Relaxed structures: PtNiTe2

One point defect at a time was put into strained PtNiTe2: Te vacancy (next to 3 Ni); Pt vacancy; Ni-on-Pt antisite. The perfect cell has 28 atoms. Its lattice was held, and the atoms relaxed.

PtNiTe2 (R3m), under +1.5% of biaxial strain in the (0001) plane, relaxed in rev-vdW-DF2 (VASP):
{"group": "R3m", "cell": {"a": 3.939, "c": 19.335}, "sites": [["Ni", "3a", 0, 0, 0.37], ["Pt", "3a", 0, 0, 0.6371], ["Te", "3a", 0, 0, 0.0917], ["Te", "3a", 0, 0, 0.9013]]}

A neutral Te vacancy (next to 3 Ni) in PtNiTe2 (R3m), under +1.5% of biaxial strain in the (0001) plane, 28-atom cell, relaxed in rev-vdW-DF2 (VASP):
{"group": "R3", "cell": {"a": 10.422, "c": 19.335}, "sites": [["Ni", "3a", 0, 0, 0.0631], ["Ni", "9b", 0.0666, 0.8289, 0.7243], ["Ni", "9b", 0.1454, 0.4353, 0.0624], ["Pt", "3a", 0, 0, 0.7929], ["Pt", "9b", 0.0476, 0.7886, 0.4506], ["Pt", "9b", 0.1358, 0.4287, 0.7948], ["Te", "3a", 0, 0, 0.4972], ["Te", "9b", 0.0373, 0.8057, 0.1971], ["Te", "9b", 0.0528, 0.81, 0.0087], ["Te", "9b", 0.1463, 0.428, 0.5293], ["Te", "9b", 0.1481, 0.4152, 0.3366]]}

A neutral Pt vacancy in PtNiTe2 (R3m), under +1.5% of biaxial strain in the (0001) plane, 28-atom cell, relaxed in rev-vdW-DF2 (VASP):
{"group": "R3", "cell": {"a": 10.422, "c": 19.335}, "sites": [["Ni", "3a", 0, 0, 0.345], ["Ni", "9b", 0.0304, 0.8591, 0.0288], ["Ni", "9b", 0.1355, 0.4245, 0.3419], ["Pt", "9b", 0.0401, 0.7996, 0.7393], ["Pt", "9b", 0.1504, 0.4222, 0.0758], ["Te", "3a", 0, 0, 0.6215], ["Te", "3a", 0, 0, 0.8046], ["Te", "9b", 0.0239, 0.783, 0.3027], ["Te", "9b", 0.0639, 0.8245, 0.4815], ["Te", "9b", 0.1371, 0.4305, 0.6155], ["Te", "9b", 0.168, 0.4556, 0.7982]]}

A neutral Ni-on-Pt antisite in PtNiTe2 (R3m), under +1.5% of biaxial strain in the (0001) plane, 28-atom cell, relaxed in rev-vdW-DF2 (VASP):
{"group": "R3", "cell": {"a": 10.422, "c": 19.335}, "sites": [["Ni", "3a", 0, 0, 0.0741], ["Ni", "3a", 0, 0, 0.3452], ["Ni", "9b", 0.0454, 0.8117, 0.0131], ["Ni", "9b", 0.1405, 0.4273, 0.3447], ["Pt", "9b", 0.0461, 0.8086, 0.7438], ["Pt", "9b", 0.1442, 0.4274, 0.0778], ["Te", "3a", 0, 0, 0.6241], ["Te", "3a", 0, 0, 0.8136], ["Te", "9b", 0.0454, 0.8073, 0.2909], ["Te", "9b", 0.0508, 0.8119, 0.4806], ["Te", "9b", 0.1435, 0.4313, 0.6221], ["Te", "9b", 0.154, 0.441, 0.808]]}
